Relaxed structures: ScCuO2

In ScCuO2, one Sc atom in 7 was replaced by Ga or Gd. All runs used one cell of 28 atoms, in which the atoms and the lattice relaxed.

ScCuO2 (R-3m), relaxed in LDA+U (our DFT code):
{"group": "R-3m", "cell": {"a": 3.167, "c": 16.758}, "sites": [["Cu", "3a", 0, 0, 0], ["O", "6c", 0, 0, 0.1067], ["Sc", "3b", 0, 0, 0.5]]}

ScCuO2 (R-3m), relaxed in HISS (our DFT code):
{"group": "R-3m", "cell": {"a": 3.217, "c": 17.022}, "sites": [["Cu", "3a", 0, 0, 0], ["O", "6c", 0, 0, 0.1073], ["Sc", "3b", 0, 0, 0.5]]}

ScCuO2 (R-3m), relaxed in rev-vdW-DF2 (CP2K):
{"group": "R-3m", "cell": {"a": 3.221, "c": 17.23}, "sites": [["Cu", "3a", 0, 0, 0], ["O", "6c", 0, 0, 0.1076], ["Sc", "3b", 0, 0, 0.5]]}

Ga substituting for Sc in ScCuO2 (R-3m), 1 in 7, relaxed in PBEsol (VASP):
{"group": "R-3", "cell": {"a": 8.404, "c": 17.001}, "sites": [["Cu", "3b", 0, 0, 0.5], ["Cu", "18f", 0.0449, 0.2287, 0.1667], ["Ga", "3a", 0, 0, 0], ["O", "6c", 0, 0, 0.3934], ["O", "18f", 0.0446, 0.226, 0.0595], ["O", "18f", 0.0493, 0.2386, 0.2737], ["Sc", "18f", 0.0499, 0.2406, 0.6664]]}

Ga substituting for Sc in ScCuO2 (R-3m), 1 in 7, relaxed in LDA+U (our DFT code):
{"group": "R-3", "cell": {"a": 8.3, "c": 16.777}, "sites": [["Cu", "3a", 0, 0, 0], ["Cu", "18f", 0.0444, 0.8166, 0.6667], ["Ga", "3b", 0, 0, 0.5], ["O", "6c", 0, 0, 0.1063], ["O", "18f", 0.0444, 0.8189, 0.5598], ["O", "18f", 0.0493, 0.8108, 0.7735], ["Sc", "18f", 0.0499, 0.8093, 0.1664]]}

Ga substituting for Sc in ScCuO2 (R-3m), 1 in 7, relaxed in r2SCAN (our DFT code):
{"group": "R-3", "cell": {"a": 8.419, "c": 17.042}, "sites": [["Cu", "3a", 0, 0, 0], ["Cu", "18f", 0.045, 0.8166, 0.6666], ["Ga", "3b", 0, 0, 0.5], ["O", "6c", 0, 0, 0.1066], ["O", "18f", 0.0444, 0.8193, 0.5594], ["O", "18f", 0.0492, 0.8107, 0.7736], ["Sc", "18f", 0.0501, 0.8092, 0.1664]]}

Ga substituting for Sc in ScCuO2 (R-3m), 1 in 7, relaxed in HISS (our DFT code):
{"group": "R-3", "cell": {"a": 8.418, "c": 17.027}, "sites": [["Cu", "3b", 0, 0, 0.5], ["Cu", "18f", 0.0461, 0.2308, 0.1665], ["Ga", "3a", 0, 0, 0], ["O", "6c", 0, 0, 0.393], ["O", "18f", 0.0446, 0.2254, 0.0589], ["O", "18f", 0.0492, 0.2387, 0.2739], ["Sc", "18f", 0.0503, 0.2412, 0.6664]]}

Ga substituting for Sc in ScCuO2 (R-3m), 1 in 7, relaxed in HSE06 (our DFT code):
{"group": "R-3", "cell": {"a": 8.44, "c": 17.064}, "sites": [["Cu", "3a", 0, 0, 0], ["Cu", "18f", 0.046, 0.8153, 0.6665], ["Ga", "3b", 0, 0, 0.5], ["O", "6c", 0, 0, 0.1071], ["O", "18f", 0.0448, 0.8186, 0.5589], ["O", "18f", 0.0492, 0.8105, 0.7741], ["Sc", "18f", 0.0501, 0.8092, 0.1665]]}

Ga substituting for Sc in ScCuO2 (R-3m), 1 in 7, relaxed in rev-vdW-DF2 (CP2K):
{"group": "R-3", "cell": {"a": 8.449, "c": 17.253}, "sites": [["Cu", "3a", 0, 0, 0], ["Cu", "18f", 0.0451, 0.8152, 0.6667], ["Ga", "3b", 0, 0, 0.5], ["O", "6c", 0, 0, 0.1071], ["O", "18f", 0.0448, 0.817, 0.559], ["O", "18f", 0.049, 0.8107, 0.7743], ["Sc", "18f", 0.0496, 0.8093, 0.1663]]}

Gd substituting for Sc in ScCuO2 (R-3m), 1 in 7, spin-polarized, relaxed in PBEsol (VASP):
{"group": "R-3", "cell": {"a": 8.628, "c": 16.975}, "sites": [["Cu", "3b", 0, 0, 0.5], ["Cu", "18f", 0.0518, 0.2497, 0.1671], ["Gd", "3a", 0, 0, 0], ["O", "6c", 0, 0, 0.3925], ["O", "18f", 0.0455, 0.2371, 0.2738], ["O", "18f", 0.0524, 0.2568, 0.0604], ["Sc", "18f", 0.0431, 0.233, 0.6671]]}

Gd substituting for Sc in ScCuO2 (R-3m), 1 in 7, spin-polarized, relaxed in LDA+U (our DFT code):
{"group": "R-3", "cell": {"a": 8.53, "c": 16.749}, "sites": [["Cu", "3b", 0, 0, 0.5], ["Cu", "18f", 0.0535, 0.2533, 0.1672], ["Gd", "3a", 0, 0, 0], ["O", "6c", 0, 0, 0.3926], ["O", "18f", 0.0455, 0.2374, 0.2735], ["O", "18f", 0.053, 0.2582, 0.0607], ["Sc", "18f", 0.0428, 0.2326, 0.6673]]}

Gd substituting for Sc in ScCuO2 (R-3m), 1 in 7, spin-polarized, relaxed in r2SCAN (our DFT code):
{"group": "R-3", "cell": {"a": 8.658, "c": 17.023}, "sites": [["Cu", "3b", 0, 0, 0.5], ["Cu", "18f", 0.0518, 0.2506, 0.1671], ["Gd", "3a", 0, 0, 0], ["O", "6c", 0, 0, 0.3924], ["O", "18f", 0.0457, 0.2373, 0.2737], ["O", "18f", 0.0526, 0.2574, 0.0605], ["Sc", "18f", 0.043, 0.2328, 0.6672]]}

Gd substituting for Sc in ScCuO2 (R-3m), 1 in 7, spin-polarized, relaxed in HISS (our DFT code):
{"group": "R-3", "cell": {"a": 8.657, "c": 17.028}, "sites": [["Cu", "3a", 0, 0, 0], ["Cu", "18f", 0.0501, 0.802, 0.6672], ["Gd", "3b", 0, 0, 0.5], ["O", "6c", 0, 0, 0.1079], ["O", "18f", 0.0457, 0.8087, 0.7742], ["O", "18f", 0.0522, 0.7953, 0.5603], ["Sc", "18f", 0.0431, 0.8102, 0.167]]}

Gd substituting for Sc in ScCuO2 (R-3m), 1 in 7, spin-polarized, relaxed in HSE06 (our DFT code):
{"group": "R-3", "cell": {"a": 8.675, "c": 17.055}, "sites": [["Cu", "3b", 0, 0, 0.5], ["Cu", "18f", 0.0504, 0.2484, 0.1672], ["Gd", "3a", 0, 0, 0], ["O", "6c", 0, 0, 0.392], ["O", "18f", 0.0458, 0.2371, 0.2742], ["O", "18f", 0.0522, 0.2569, 0.0602], ["Sc", "18f", 0.043, 0.2328, 0.6671]]}
